Relaxed structures: Ga5Al3As8

Hydrostatic pressure was applied to Ga5Al3As8. The atoms and the lattice relaxed at each pressure.

Ga5Al3As8 (Cm), relaxed in r2SCAN (VASP):
{"group": "Cm", "cell": {"a": 27.246, "b": 4.0, "c": 6.922, "beta": 104.71}, "sites": [["Al", "2a", 0.1252, 0.5, 0.2918], ["Al", "2a", 0.1253, 0, 0.7917], ["Al", "2a", 0.25, 0, 0.5825], ["As", "2a", 0.0316, 0.5, 0.1984], ["As", "2a", 0.0317, 0, 0.6985], ["As", "2a", 0.1564, 0.5, 0.9896], ["As", "2a", 0.1566, 0, 0.4894], ["As", "2a", 0.2814, 0, 0.9476], ["As", "2a", 0.2815, 0.5, 0.4486], ["As", "2a", 0.4064, 0.5, 0.2399], ["As", "2a", 0.4064, 0, 0.7401], ["Ga", "2a", 0.25, 0.5, 0.0835], ["Ga", "2a", 0.3749, 0, 0.0422], ["Ga", "2a", 0.375, 0.5, 0.5418], ["Ga", "2a", 0.4998, 0, 0.8331], ["Ga", "2a", 0.4998, 0.5, 0.3333]]}

Ga5Al3As8 (Cm), relaxed in PBEsol (GPAW):
{"group": "Cm", "cell": {"a": 27.303, "b": 4.015, "c": 6.941, "beta": 104.72}, "sites": [["Al", "2a", 0.1252, 0.5, 0.292], ["Al", "2a", 0.1254, 0, 0.7917], ["Al", "2a", 0.25, 0, 0.5828], ["As", "2a", 0.0317, 0.5, 0.1987], ["As", "2a", 0.0318, 0, 0.6989], ["As", "2a", 0.1563, 0.5, 0.9894], ["As", "2a", 0.1565, 0, 0.4892], ["As", "2a", 0.2813, 0, 0.9475], ["As", "2a", 0.2813, 0.5, 0.4491], ["As", "2a", 0.4064, 0.5, 0.2394], ["As", "2a", 0.4064, 0, 0.7395], ["Ga", "2a", 0.25, 0.5, 0.0838], ["Ga", "2a", 0.3749, 0, 0.0417], ["Ga", "2a", 0.3749, 0.5, 0.5414], ["Ga", "2a", 0.5, 0.5, 0.3336], ["Ga", "2a", 0.5, 0, 0.8334]]}

Ga5Al3As8 (Cm), relaxed in LDA (CP2K):
{"group": "Cm", "cell": {"a": 27.014, "b": 3.97, "c": 6.863, "beta": 104.71}, "sites": [["Al", "2a", 0.1251, 0.5, 0.2917], ["Al", "2a", 0.1253, 0, 0.7917], ["Al", "2a", 0.2501, 0, 0.5827], ["As", "2a", 0.0315, 0.5, 0.1985], ["As", "2a", 0.0316, 0, 0.6987], ["As", "2a", 0.1564, 0.5, 0.9895], ["As", "2a", 0.1566, 0, 0.4892], ["As", "2a", 0.2814, 0, 0.9478], ["As", "2a", 0.2815, 0.5, 0.4488], ["As", "2a", 0.4064, 0, 0.7397], ["As", "2a", 0.4064, 0.5, 0.2396], ["Ga", "2a", 0.2501, 0.5, 0.0838], ["Ga", "2a", 0.3749, 0, 0.042], ["Ga", "2a", 0.375, 0.5, 0.5416], ["Ga", "2a", 0.4998, 0, 0.8332], ["Ga", "2a", 0.4998, 0.5, 0.3335]]}

Ga5Al3As8 (Cm), at 2 GPa, relaxed in r2SCAN (VASP):
{"group": "Cm", "cell": {"a": 27.02, "b": 3.966, "c": 6.862, "beta": 104.7}, "sites": [["Al", "2a", 0.25, 0.5, 0.4176], ["Al", "2a", 0.3747, 0.5, 0.2084], ["Al", "2a", 0.3749, 0, 0.7083], ["As", "2a", 0.0936, 0.5, 0.26], ["As", "2a", 0.0936, 0, 0.7602], ["As", "2a", 0.2185, 0, 0.5514], ["As", "2a", 0.2186, 0.5, 0.0524], ["As", "2a", 0.3434, 0.5, 0.5107], ["As", "2a", 0.3435, 0, 0.0104], ["As", "2a", 0.4683, 0.5, 0.3012], ["As", "2a", 0.4684, 0, 0.8014], ["Ga", "2a", 0.0002, 0, 0.6665], ["Ga", "2a", 0.0002, 0.5, 0.1667], ["Ga", "2a", 0.125, 0, 0.4583], ["Ga", "2a", 0.1251, 0.5, 0.9579], ["Ga", "2a", 0.25, 0, 0.9165]]}

Ga5Al3As8 (Cm), at 2 GPa, relaxed in PBEsol (GPAW):
{"group": "Cm", "cell": {"a": 27.072, "b": 3.979, "c": 6.878, "beta": 104.71}, "sites": [["Al", "2a", 0.1252, 0.5, 0.2919], ["Al", "2a", 0.1254, 0, 0.7917], ["Al", "2a", 0.2499, 0, 0.5828], ["As", "2a", 0.0317, 0.5, 0.1988], ["As", "2a", 0.0319, 0, 0.699], ["As", "2a", 0.1563, 0.5, 0.9894], ["As", "2a", 0.1565, 0, 0.4892], ["As", "2a", 0.2813, 0, 0.9475], ["As", "2a", 0.2813, 0.5, 0.4492], ["As", "2a", 0.4064, 0.5, 0.2394], ["As", "2a", 0.4065, 0, 0.7395], ["Ga", "2a", 0.2499, 0.5, 0.0838], ["Ga", "2a", 0.3749, 0, 0.0416], ["Ga", "2a", 0.3749, 0.5, 0.5414], ["Ga", "2a", 0.4999, 0.5, 0.3336], ["Ga", "2a", 0.4999, 0, 0.8334]]}

Ga5Al3As8 (Cm), at 2 GPa, relaxed in LDA (CP2K):
{"group": "Cm", "cell": {"a": 26.793, "b": 3.935, "c": 6.804, "beta": 104.7}, "sites": [["Al", "2a", 0.2499, 0.5, 0.4172], ["Al", "2a", 0.3747, 0.5, 0.2083], ["Al", "2a", 0.3749, 0, 0.7083], ["As", "2a", 0.0936, 0, 0.7607], ["As", "2a", 0.0936, 0.5, 0.2604], ["As", "2a", 0.2185, 0, 0.5511], ["As", "2a", 0.2186, 0.5, 0.0521], ["As", "2a", 0.3434, 0.5, 0.5108], ["As", "2a", 0.3435, 0, 0.0105], ["As", "2a", 0.4683, 0.5, 0.3011], ["As", "2a", 0.4685, 0, 0.8014], ["Ga", "2a", 0.0002, 0, 0.6664], ["Ga", "2a", 0.0002, 0.5, 0.1667], ["Ga", "2a", 0.125, 0, 0.4587], ["Ga", "2a", 0.1251, 0.5, 0.9582], ["Ga", "2a", 0.2499, 0, 0.9161]]}

Ga5Al3As8 (Cm), at 4 GPa, relaxed in r2SCAN (VASP):
{"group": "Cm", "cell": {"a": 26.819, "b": 3.936, "c": 6.807, "beta": 104.69}, "sites": [["Al", "2a", 0.1251, 0.5, 0.2916], ["Al", "2a", 0.1253, 0, 0.7915], ["Al", "2a", 0.25, 0, 0.5825], ["As", "2a", 0.0316, 0.5, 0.1987], ["As", "2a", 0.0317, 0, 0.6989], ["As", "2a", 0.1565, 0.5, 0.9895], ["As", "2a", 0.1566, 0, 0.4891], ["As", "2a", 0.2815, 0, 0.9477], ["As", "2a", 0.2816, 0.5, 0.4487], ["As", "2a", 0.4064, 0.5, 0.2396], ["As", "2a", 0.4065, 0, 0.7399], ["Ga", "2a", 0.25, 0.5, 0.0837], ["Ga", "2a", 0.3748, 0, 0.042], ["Ga", "2a", 0.375, 0.5, 0.5416], ["Ga", "2a", 0.4998, 0, 0.8334], ["Ga", "2a", 0.4998, 0.5, 0.3336]]}

Ga5Al3As8 (Cm), at 4 GPa, relaxed in PBEsol (GPAW):
{"group": "Cm", "cell": {"a": 26.868, "b": 3.948, "c": 6.823, "beta": 104.7}, "sites": [["Al", "2a", 0.1252, 0.5, 0.2919], ["Al", "2a", 0.1254, 0, 0.7916], ["Al", "2a", 0.2499, 0, 0.5827], ["As", "2a", 0.0318, 0.5, 0.1989], ["As", "2a", 0.0319, 0, 0.6991], ["As", "2a", 0.1563, 0.5, 0.9894], ["As", "2a", 0.1566, 0, 0.4891], ["As", "2a", 0.2813, 0, 0.9475], ["As", "2a", 0.2814, 0.5, 0.4494], ["As", "2a", 0.4064, 0.5, 0.2393], ["As", "2a", 0.4065, 0, 0.7395], ["Ga", "2a", 0.2499, 0.5, 0.0838], ["Ga", "2a", 0.3748, 0, 0.0416], ["Ga", "2a", 0.3749, 0.5, 0.5413], ["Ga", "2a", 0.4999, 0.5, 0.3336], ["Ga", "2a", 0.4999, 0, 0.8334]]}

Ga5Al3As8 (Cm), at 4 GPa, relaxed in LDA (CP2K):
{"group": "Cm", "cell": {"a": 26.595, "b": 3.905, "c": 6.75, "beta": 104.69}, "sites": [["Al", "2a", 0.1251, 0.5, 0.2916], ["Al", "2a", 0.1253, 0, 0.7915], ["Al", "2a", 0.25, 0, 0.5827], ["As", "2a", 0.0316, 0.5, 0.1986], ["As", "2a", 0.0317, 0, 0.6989], ["As", "2a", 0.1565, 0.5, 0.9895], ["As", "2a", 0.1566, 0, 0.4891], ["As", "2a", 0.2814, 0, 0.9478], ["As", "2a", 0.2815, 0.5, 0.4489], ["As", "2a", 0.4064, 0.5, 0.2395], ["As", "2a", 0.4064, 0, 0.7398], ["Ga", "2a", 0.25, 0.5, 0.0838], ["Ga", "2a", 0.3749, 0, 0.0419], ["Ga", "2a", 0.375, 0.5, 0.5415], ["Ga", "2a", 0.4998, 0, 0.8332], ["Ga", "2a", 0.4998, 0.5, 0.3335]]}

Ga5Al3As8 (Cm), at 8 GPa, relaxed in r2SCAN (VASP):
{"group": "Cm", "cell": {"a": 26.477, "b": 3.883, "c": 6.713, "beta": 104.67}, "sites": [["Al", "2a", 0.125, 0.5, 0.2912], ["Al", "2a", 0.1252, 0, 0.7911], ["Al", "2a", 0.25, 0, 0.5827], ["As", "2a", 0.0316, 0.5, 0.1992], ["As", "2a", 0.0317, 0, 0.6995], ["As", "2a", 0.1566, 0.5, 0.9892], ["As", "2a", 0.1567, 0, 0.4888], ["As", "2a", 0.2815, 0, 0.9481], ["As", "2a", 0.2817, 0.5, 0.4491], ["As", "2a", 0.4064, 0.5, 0.2392], ["As", "2a", 0.4065, 0, 0.7395], ["Ga", "2a", 0.25, 0.5, 0.084], ["Ga", "2a", 0.3748, 0, 0.0414], ["Ga", "2a", 0.3749, 0.5, 0.5412], ["Ga", "2a", 0.4997, 0.5, 0.3341], ["Ga", "2a", 0.4997, 0, 0.8339]]}

Ga5Al3As8 (Cm), at 8 GPa, relaxed in PBEsol (GPAW):
{"group": "Cm", "cell": {"a": 26.518, "b": 3.893, "c": 6.726, "beta": 104.68}, "sites": [["Al", "2a", 0.1251, 0.5, 0.2917], ["Al", "2a", 0.1254, 0, 0.7913], ["Al", "2a", 0.2498, 0, 0.5828], ["As", "2a", 0.0318, 0.5, 0.1992], ["As", "2a", 0.032, 0, 0.6993], ["As", "2a", 0.1563, 0.5, 0.9892], ["As", "2a", 0.1566, 0, 0.4888], ["As", "2a", 0.2813, 0, 0.9475], ["As", "2a", 0.2814, 0.5, 0.4497], ["As", "2a", 0.4064, 0.5, 0.2392], ["As", "2a", 0.4065, 0, 0.7395], ["Ga", "2a", 0.2499, 0.5, 0.084], ["Ga", "2a", 0.3747, 0, 0.0414], ["Ga", "2a", 0.3749, 0.5, 0.5412], ["Ga", "2a", 0.4998, 0.5, 0.3337], ["Ga", "2a", 0.4999, 0, 0.8334]]}

Ga5Al3As8 (Cm), at 8 GPa, relaxed in LDA (CP2K):
{"group": "Cm", "cell": {"a": 26.256, "b": 3.852, "c": 6.657, "beta": 104.67}, "sites": [["Al", "2a", 0.125, 0.5, 0.2916], ["Al", "2a", 0.1253, 0, 0.7914], ["Al", "2a", 0.25, 0, 0.5828], ["As", "2a", 0.0316, 0.5, 0.1988], ["As", "2a", 0.0318, 0, 0.6991], ["As", "2a", 0.1565, 0.5, 0.9895], ["As", "2a", 0.1567, 0, 0.4891], ["As", "2a", 0.2815, 0, 0.948], ["As", "2a", 0.2816, 0.5, 0.4493], ["As", "2a", 0.4064, 0.5, 0.2393], ["As", "2a", 0.4065, 0, 0.7396], ["Ga", "2a", 0.2499, 0.5, 0.0839], ["Ga", "2a", 0.3748, 0, 0.0416], ["Ga", "2a", 0.3749, 0.5, 0.5413], ["Ga", "2a", 0.4997, 0, 0.8332], ["Ga", "2a", 0.4997, 0.5, 0.3335]]}
